Relaxed structures: OsSbS

Films of OsSbS with (001) faces were cut to different thicknesses. Each has the bulk's composition, and bare surfaces. Indices refer to the conventional cell of the ordered crystal (P21/c). The in-plane lattice was held at the bulk's, and all atoms relaxed.

The (001) surface of OsSbS (P21/c), 5.8 Å film, relaxed in PBEsol (VASP):
12
Lattice="6.2117 0 0 0 6.1327 0 0 0 17.3052" pbc="T T F"
Sb 3.975 3.975 6.679
S 0.869 5.357 6.842
Os 2.906 0.005 7.424
Sb 5.32 0.937 7.534
S 2.199 2.252 7.611
Os 0.072 3.297 7.571
Os 1.558 2.836 9.734
S 5.643 3.881 9.694
Sb 2.521 5.196 9.771
Os 4.936 6.127 9.881
S 0.761 0.775 10.463
Sb 3.867 2.157 10.626
